Relaxed structures: Rb2GeCl4Br2

In Rb2GeCl4Br2, one Cl atom in 16 was replaced by S, Se or Te. All runs used one cell of 36 atoms, in which the atoms and the lattice relaxed.

Rb2GeCl4Br2 (I4/mmm), relaxed in r2SCAN+rVV10 (our DFT code):
{"group": "I4/mmm", "cell": {"a": 7.118, "c": 9.952}, "sites": [["Br", "4e", 0, 0, 0.2485], ["Cl", "8h", 0.23, 0.23, 0], ["Ge", "2a", 0, 0, 0], ["Rb", "4d", 0, 0.5, 0.25]]}

Rb2GeCl4Br2 (I4/mmm), relaxed in LDA (CP2K):
{"group": "I4/mmm", "cell": {"a": 6.969, "c": 9.713}, "sites": [["Br", "4e", 0, 0, 0.254], ["Cl", "8h", 0.2328, 0.2328, 0], ["Ge", "2a", 0, 0, 0], ["Rb", "4d", 0, 0.5, 0.25]]}

S substituting for Cl in Rb2GeCl4Br2 (I4/mmm), 1 in 16, relaxed in r2SCAN (our DFT code):
36
Lattice="7.5875 -7.5877 -0.0002 -7.2126 -7.2128 -0.0069 0.1826 -7.4054 -9.9385" pbc="T T T"
Cl -1.239 -16.416 -9.892
Cl 2.049 -16.438 -9.892
Ge 0.406 -14.772 -9.893
Cl -1.26 -13.128 -9.892
Cl 2.045 -13.132 -9.909
Cl -1.439 -9.027 -9.875
Cl 6 -13.414 -9.771
Cl 1.762 -9.178 -9.771
Ge 0.114 -7.475 -9.735
Br -3.522 -11.112 -7.509
Br 0.623 -6.966 -7.511
Br 0.421 -14.757 -7.406
Br 4.007 -11.17 -7.405
Rb 0.306 -18.279 -7.279
Rb -3.101 -14.871 -7.279
Rb 3.992 -14.758 -7.335
Rb 0.419 -11.186 -7.334
Cl -1.761 -9.351 -5.175
Cl -1.75 -12.635 -5.009
Ge -3.414 -11.004 -5.04
Cl -5.045 -9.339 -5.01
Cl 5.747 -12.908 -4.887
Cl -5.047 -12.636 -4.881
Cl 2.269 -9.431 -4.888
Cl 2.288 -12.889 -4.849
Ge 3.96 -11.217 -4.828
Cl 5.751 -9.426 -4.78
Br 0.146 -15.031 -3.037
Rb 0.222 -10.823 -2.623
Rb -3.232 -7.367 -2.624
Br -3.328 -10.916 -2.549
Rb 3.782 -7.475 -2.463
Rb 0.114 -3.807 -2.463
Br 0.228 -7.362 -2.449
Br 3.951 -11.226 -2.26
S 1.346 -13.831 -1.527

S substituting for Cl in Rb2GeCl4Br2 (I4/mmm), 1 in 16, relaxed in PBEsol (our DFT code):
36
Lattice="7.5584 -7.5585 -0.0002 -7.1311 -7.1312 -0.0326 0.191 -7.3678 -9.7864" pbc="T T T"
Cl 2.084 -13.036 -9.77
Cl -1.207 -16.325 -9.739
Cl 2.084 -16.346 -9.75
Ge 0.442 -14.677 -9.75
Cl -1.226 -13.034 -9.749
Cl -1.407 -8.961 -9.716
Cl 6.008 -13.318 -9.639
Cl 1.794 -9.114 -9.641
Ge 0.155 -7.404 -9.626
Br -3.459 -11.021 -7.45
Br 0.712 -6.85 -7.417
Br 0.464 -14.655 -7.269
Br 3.999 -11.118 -7.287
Rb 0.353 -18.142 -7.196
Rb -3.022 -14.765 -7.194
Rb 4.003 -14.668 -7.24
Rb 0.45 -11.116 -7.24
Cl -1.704 -9.265 -5.116
Cl -1.692 -12.55 -4.954
Ge -3.355 -10.915 -4.993
Cl -4.989 -9.253 -4.955
Cl 2.279 -12.84 -4.762
Cl 5.723 -12.845 -4.791
Cl -4.99 -12.551 -4.829
Cl 2.274 -9.395 -4.789
Ge 3.941 -11.178 -4.726
Cl 5.726 -9.394 -4.708
Br 0.141 -14.978 -3.078
Rb 0.218 -10.738 -2.56
Rb -3.178 -7.342 -2.561
Br -3.275 -10.835 -2.508
Br 0.249 -7.31 -2.451
Rb 3.765 -7.421 -2.414
Rb 0.138 -3.795 -2.414
Br 3.935 -11.185 -2.183
S 1.391 -13.727 -1.641

S substituting for Cl in Rb2GeCl4Br2 (I4/mmm), 1 in 16, relaxed in r2SCAN+rVV10 (our DFT code):
36
Lattice="7.4433 -7.4432 0.0004 -7.0968 -7.0967 0.0084 0.1785 -7.2642 -9.7557" pbc="T T T"
Cl 2.025 -16.172 -9.706
Cl -1.262 -16.149 -9.715
Ge 0.384 -14.504 -9.706
Cl -1.285 -12.862 -9.706
Cl 2.023 -12.864 -9.712
Cl -1.441 -8.886 -9.718
Cl 5.856 -13.123 -9.603
Cl 1.766 -9.03 -9.602
Ge 0.113 -7.332 -9.538
Br -3.485 -10.929 -7.414
Br 3.936 -10.952 -7.291
Br 0.525 -6.919 -7.28
Rb 0.305 -17.981 -7.171
Rb -3.095 -14.582 -7.172
Br 0.39 -14.497 -7.226
Rb 3.923 -14.518 -7.217
Rb 0.369 -10.964 -7.218
Cl -1.722 -9.167 -5.08
Cl -1.712 -12.444 -4.911
Ge -3.376 -10.82 -4.94
Cl -4.999 -9.155 -4.911
Cl 2.231 -12.657 -4.766
Cl 5.66 -12.678 -4.801
Cl -5.003 -12.446 -4.78
Cl 2.21 -9.228 -4.801
Ge 3.891 -10.997 -4.742
Cl 5.658 -9.229 -4.668
Br 0.185 -14.703 -2.939
Rb 0.187 -10.638 -2.566
Rb -3.193 -7.257 -2.565
Br -3.296 -10.74 -2.452
Rb 3.736 -7.325 -2.399
Br 0.221 -7.224 -2.437
Rb 0.12 -3.708 -2.398
Br 3.867 -11.021 -2.191
S 1.389 -13.499 -1.4

S substituting for Cl in Rb2GeCl4Br2 (I4/mmm), 1 in 16, relaxed in LDA (CP2K):
36
Lattice="7.3168 -7.3172 -0.0004 -6.9541 -6.9545 -0.031 0.1599 -7.1577 -9.4778" pbc="T T T"
Cl 2.009 -12.627 -9.455
Cl -1.431 -8.75 -9.452
Cl -1.256 -15.893 -9.437
Cl 2.009 -15.915 -9.443
Ge 0.383 -14.254 -9.441
Cl 5.744 -12.875 -9.356
Cl -1.278 -12.628 -9.444
Cl 1.761 -8.891 -9.355
Ge 0.121 -7.198 -9.307
Br -3.419 -10.738 -7.301
Br 3.844 -10.793 -7.127
Br 0.54 -6.779 -7.053
Rb 0.313 -17.673 -7.009
Rb -3.037 -14.322 -7.009
Rb 3.865 -14.285 -7.044
Br 0.395 -14.241 -6.969
Rb 0.351 -10.771 -7.044
Cl -1.664 -8.985 -4.966
Cl -1.656 -12.238 -4.796
Ge -3.306 -10.625 -4.834
Cl -4.918 -8.974 -4.796
Cl 5.553 -12.484 -4.655
Cl -4.923 -12.24 -4.665
Cl 2.152 -9.084 -4.656
Cl 2.163 -12.474 -4.613
Ge 3.795 -10.842 -4.596
Cl 5.538 -9.097 -4.567
Br 0.158 -14.478 -2.977
Rb 0.148 -10.435 -2.468
Rb -3.115 -7.172 -2.468
Br 0.227 -7.092 -2.445
Br -3.237 -10.556 -2.35
Rb 3.681 -7.193 -2.321
Rb 0.126 -3.638 -2.321
Br 3.786 -10.85 -2.058
S 1.416 -13.22 -1.485

Se substituting for Cl in Rb2GeCl4Br2 (I4/mmm), 1 in 16, spin-polarized, relaxed in r2SCAN (our DFT code):
{"group": "Imm2", "cell": {"a": 10.433, "b": 20.143, "c": 10.151}, "sites": [["Br", "4d", 0, 0.1246, 0.4923], ["Br", "4d", 0, 0.125, 0.0099], ["Br", "4d", 0, 0.3715, 0.5011], ["Br", "4d", 0, 0.3766, 0.002], ["Cl", "2a", 0, 0, 0.7756], ["Cl", "2b", 0, 0.5, 0.2299], ["Cl", "2b", 0, 0.5, 0.7741], ["Cl", "4c", 0.2222, 0.5, 0.0022], ["Cl", "4c", 0.2277, 0, 0.9904], ["Cl", "4d", 0, 0.2457, 0.7253], ["Cl", "4d", 0, 0.2505, 0.2703], ["Cl", "8e", 0.2227, 0.2483, 0.4983], ["Ge", "2a", 0, 0, 0.0025], ["Ge", "2b", 0, 0.5, 0.0026], ["Ge", "4d", 0, 0.2485, 0.4968], ["Rb", "8e", 0.2406, 0.3735, 0.7487], ["Rb", "8e", 0.2492, 0.1237, 0.752], ["Se", "2a", 0, 0, 0.2388]]}

Se substituting for Cl in Rb2GeCl4Br2 (I4/mmm), 1 in 16, spin-polarized, relaxed in PBEsol (our DFT code):
{"group": "Imm2", "cell": {"a": 10.397, "b": 19.797, "c": 10.038}, "sites": [["Br", "4d", 0, 0.1216, 0.4856], ["Br", "4d", 0, 0.1268, 0.0129], ["Br", "4d", 0, 0.3722, 0.5042], ["Br", "4d", 0, 0.375, 0.0012], ["Cl", "2a", 0, 0, 0.7766], ["Cl", "2b", 0, 0.5, 0.232], ["Cl", "2b", 0, 0.5, 0.7714], ["Cl", "4c", 0.2229, 0.5, 0.0018], ["Cl", "4c", 0.2286, 0, 0.9925], ["Cl", "4d", 0, 0.2419, 0.7261], ["Cl", "4d", 0, 0.2518, 0.2673], ["Cl", "8e", 0.2232, 0.2473, 0.4974], ["Ge", "2a", 0, 0, 0.0063], ["Ge", "2b", 0, 0.5, 0.0022], ["Ge", "4d", 0, 0.2476, 0.4956], ["Rb", "8e", 0.2408, 0.3745, 0.748], ["Rb", "8e", 0.2498, 0.123, 0.7527], ["Se", "2a", 0, 0, 0.2448]]}

Se substituting for Cl in Rb2GeCl4Br2 (I4/mmm), 1 in 16, spin-polarized, relaxed in r2SCAN+rVV10 (our DFT code):
{"group": "Imm2", "cell": {"a": 10.254, "b": 19.8, "c": 10.0}, "sites": [["Br", "4d", 0, 0.1231, 0.4929], ["Br", "4d", 0, 0.1268, 0.009], ["Br", "4d", 0, 0.3734, 0.5006], ["Br", "4d", 0, 0.3748, 0.0019], ["Cl", "2a", 0, 0, 0.7725], ["Cl", "2b", 0, 0.5, 0.2329], ["Cl", "2b", 0, 0.5, 0.7709], ["Cl", "4c", 0.2257, 0.5, 0.0022], ["Cl", "4c", 0.2314, 0, 0.991], ["Cl", "4d", 0, 0.246, 0.7287], ["Cl", "4d", 0, 0.2504, 0.2674], ["Cl", "8e", 0.2263, 0.2485, 0.4985], ["Ge", "2a", 0, 0, 0.0028], ["Ge", "2b", 0, 0.5, 0.0026], ["Ge", "4d", 0, 0.2488, 0.497], ["Rb", "8e", 0.241, 0.3736, 0.7484], ["Rb", "8e", 0.2491, 0.1239, 0.7516], ["Se", "2a", 0, 0, 0.2424]]}

Se substituting for Cl in Rb2GeCl4Br2 (I4/mmm), 1 in 16, spin-polarized, relaxed in LDA (CP2K):
{"group": "Imm2", "cell": {"a": 10.078, "b": 19.216, "c": 9.797}, "sites": [["Br", "4d", 0, 0.1188, 0.4913], ["Br", "4d", 0, 0.1307, 0.0094], ["Br", "4d", 0, 0.3714, 0.0013], ["Br", "4d", 0, 0.3765, 0.5018], ["Cl", "2a", 0, 0, 0.771], ["Cl", "2b", 0, 0.5, 0.2356], ["Cl", "2b", 0, 0.5, 0.7681], ["Cl", "4c", 0.2276, 0.5, 0.0019], ["Cl", "4c", 0.2341, 0, 0.9913], ["Cl", "4d", 0, 0.2442, 0.7311], ["Cl", "4d", 0, 0.2506, 0.265], ["Cl", "8e", 0.2282, 0.2481, 0.4985], ["Ge", "2a", 0, 0, 0.0047], ["Ge", "2b", 0, 0.5, 0.0025], ["Ge", "4d", 0, 0.2489, 0.4968], ["Rb", "8e", 0.2415, 0.3743, 0.7478], ["Rb", "8e", 0.2494, 0.1237, 0.7516], ["Se", "2a", 0, 0, 0.2464]]}

Te substituting for Cl in Rb2GeCl4Br2 (I4/mmm), 1 in 16, spin-polarized, relaxed in r2SCAN (our DFT code):
{"group": "Imm2", "cell": {"a": 10.482, "b": 20.296, "c": 10.18}, "sites": [["Br", "4d", 0, 0.1255, 0.0042], ["Br", "4d", 0, 0.1262, 0.4952], ["Br", "4d", 0, 0.3713, 0.4991], ["Br", "4d", 0, 0.3772, 0.0039], ["Cl", "2a", 0, 0, 0.7724], ["Cl", "2b", 0, 0.5, 0.2314], ["Cl", "2b", 0, 0.5, 0.7769], ["Cl", "4c", 0.2207, 0.5, 0.0049], ["Cl", "4c", 0.2283, 0, 0.9858], ["Cl", "4d", 0, 0.247, 0.7245], ["Cl", "4d", 0, 0.2499, 0.2708], ["Cl", "8e", 0.2217, 0.2488, 0.498], ["Ge", "2a", 0, 0, 0.9975], ["Ge", "2b", 0, 0.5, 0.005], ["Ge", "4d", 0, 0.2494, 0.4964], ["Rb", "8e", 0.2365, 0.3709, 0.7479], ["Rb", "8e", 0.2491, 0.1232, 0.7524], ["Te", "2a", 0, 0, 0.2539]]}

Te substituting for Cl in Rb2GeCl4Br2 (I4/mmm), 1 in 16, spin-polarized, relaxed in PBEsol (our DFT code):
{"group": "Imm2", "cell": {"a": 10.433, "b": 19.99, "c": 10.049}, "sites": [["Br", "4d", 0, 0.1241, 0.4865], ["Br", "4d", 0, 0.1269, 0.0084], ["Br", "4d", 0, 0.3726, 0.5027], ["Br", "4d", 0, 0.3758, 0.0029], ["Cl", "2a", 0, 0, 0.7734], ["Cl", "2b", 0, 0.5, 0.2336], ["Cl", "2b", 0, 0.5, 0.7735], ["Cl", "4c", 0.2218, 0.5, 0.0034], ["Cl", "4c", 0.2291, 0, 0.9892], ["Cl", "4d", 0, 0.2436, 0.7255], ["Cl", "4d", 0, 0.2526, 0.2672], ["Cl", "8e", 0.2226, 0.2485, 0.4969], ["Ge", "2a", 0, 0, 0.002], ["Ge", "2b", 0, 0.5, 0.0041], ["Ge", "4d", 0, 0.2494, 0.495], ["Rb", "8e", 0.2367, 0.3715, 0.7476], ["Rb", "8e", 0.2491, 0.1225, 0.7531], ["Te", "2a", 0, 0, 0.2615]]}

Te substituting for Cl in Rb2GeCl4Br2 (I4/mmm), 1 in 16, spin-polarized, relaxed in r2SCAN+rVV10 (our DFT code):
{"group": "Imm2", "cell": {"a": 10.297, "b": 19.948, "c": 10.033}, "sites": [["Br", "4d", 0, 0.1247, 0.4962], ["Br", "4d", 0, 0.1274, 0.0035], ["Br", "4d", 0, 0.3734, 0.4987], ["Br", "4d", 0, 0.3753, 0.0038], ["Cl", "2a", 0, 0, 0.7691], ["Cl", "2b", 0, 0.5, 0.2344], ["Cl", "2b", 0, 0.5, 0.7738], ["Cl", "4c", 0.2243, 0.5, 0.005], ["Cl", "4c", 0.2322, 0, 0.986], ["Cl", "4d", 0, 0.2474, 0.728], ["Cl", "4d", 0, 0.2498, 0.2681], ["Cl", "8e", 0.2255, 0.249, 0.4983], ["Ge", "2a", 0, 0, 0.9971], ["Ge", "2b", 0, 0.5, 0.0051], ["Ge", "4d", 0, 0.2499, 0.4968], ["Rb", "8e", 0.2373, 0.3712, 0.7477], ["Rb", "8e", 0.2493, 0.1239, 0.752], ["Te", "2a", 0, 0, 0.2564]]}
